Monoclinic Cs2ThPbSeS3 from first principles

This crystal was built from K2ThSnSe4 (P2/m) by replacing 75% of the Se by S in an ordered pattern, then replacing Sn by Pb, then replacing K by Cs.

The DFT code relaxed the cell in r2SCAN, with the DFT code's soft PAW datasets, plane waves to 500 eV, Gaussian smearing of 0.02 eV. A copy was also relaxed with the hybrid HSE06 and PBEsol.

Computing times, on virtual CPUs of a shared AMD EPYC server
Method | k-points | One run
r2SCAN | 4×6×3 | 97 s on 1 CPU
PBEsol | 4×6×3 | 52 s on 1 CPU
r2SCAN+SOC | 4×6×3 | 2.5 min on 2 CPUs
HSE06 | 2×4×2 | 2.2 min on 1 CPU
r2SCANh+SOC | 2×4×2 | 3 min on 8 CPUs
One run is the wall time to compute the 8-atom cell from scratch, at fixed geometry with those k-points, plus any analysis of its bands, orbitals and charges, which differs between methods. Semilocal runs correct the energies, forces and stresses of HSE06 and r2SCANh+SOC for a coarse k-mesh, and a single run's time leaves them out.

Spin-orbit coupling is left out of the properties listed below, though the crystal holds Pb and Th. The formation energy's elemental references include the S8 molecule. The HSE06 k-mesh is coarse, which can put its gap about 0.05 eV off.

Method | Band gap (eV) | Formation energy (eV/atom) | Volume per atom (Å³) | Mean static permittivity
r2SCAN | 2.09 | −1.625 | 33.26 | 19.6
HSE06 | 2.43 | −1.507 | 33.13 | n/a
PBEsol | 1.62 | −1.393 | 31.89 | 17.9

In r2SCAN the gap is indirect; the conduction edge is mainly Th d.

At 0 K, r2SCAN finds no imaginary vibration at the zone centre, though the machine-learned potential SevenNet-0 finds a vibration that is very soft or unstable.

{"space_group": "Pm (No. 6)", "abc_angstrom": [7.537, 4.35, 8.492], "angles": [90, 107.12, 90], "sites": [["Cs", "1a", 0.0098, 0, 0.0026], ["Cs", "1b", 0.4944, 0.5, 0.9892], ["S", "1a", 0.2072, 0, 0.6856], ["Se", "1a", 0.7755, 0, 0.303], ["S", "1b", 0.2495, 0.5, 0.3192], ["S", "1b", 0.7594, 0.5, 0.6916], ["Pb", "1a", 0.5006, 0, 0.5029], ["Th", "1b", 0.0037, 0.5, 0.5057]]}